Computed properties of CrAsBr (R3m)

The starting structure is that of CrS2 (R-3m), with S replaced by equal parts of As and Br in one ordered arrangement.

The geometry is from PBEsol (Quantum ESPRESSO, 40 Ry cutoff) under symmetry constraints.

Computing times, on virtual CPUs of a shared server
Method | k-points | One run
PBEsol (Quantum ESPRESSO) | 4×4×4 | 3 min on 8 CPUs
MS2 (VASP) | 4×4×4 | not given
One run is the wall time to compute the 12-atom cell from scratch, at fixed geometry with those k-points, plus any analysis of its bands, orbitals and charges, which differs between methods.

The formation energy's elemental references include the Br2 molecule. The spins were started parallel, and another order may lie lower.

The crystal is trigonal (R3m). Its primitive cell in extended XYZ format, in Å:
12
Lattice="3.5454 2.047 5.6843 -3.5454 2.047 5.6843 0 -4.0939 5.6843" pbc="T T T"
Cr 1.709 -0.987 5.867
Cr -1.709 -0.987 5.867
Cr 0 0 8.104
Cr 0 1.974 5.867
As 1.844 1.065 7.143
As -1.844 1.065 7.143
As 0 -2.129 7.143
As 0 0 12.655
Br 0 0 4.214
Br 1.704 -0.984 9.929
Br -1.704 -0.984 9.929
Br 0 1.967 9.929

At 0 K, PBEsol in the program VASP finds no imaginary vibration at the zone centre.

Property | PBEsol
Formation energy (eV/atom) | −0.198

The machine-learned potential MACE-MPA-0 has no result, as it relaxes the crystal to another structure.